Relaxed structures: W2MoO9

In W2MoO9, every W atom was replaced by Cr or Re. Each began in the structure of W2MoO9, and the atoms and the lattice relaxed within its symmetry.

Re2MoO9 (Cmmm), held on the lattice of W2MoO9, relaxed in PBE (VASP):
{"group": "Cmmm", "cell": {"a": 7.46, "b": 12.891, "c": 3.829}, "sites": [["Mo", "2b", 0, 0.5, 0], ["O", "2c", 0, 0.5, 0.5], ["O", "4f", 0.25, 0.25, 0.5], ["O", "4i", 0, 0.2154, 0], ["O", "8p", 0.1773, 0.3908, 0], ["Re", "4e", 0.25, 0.25, 0]]}
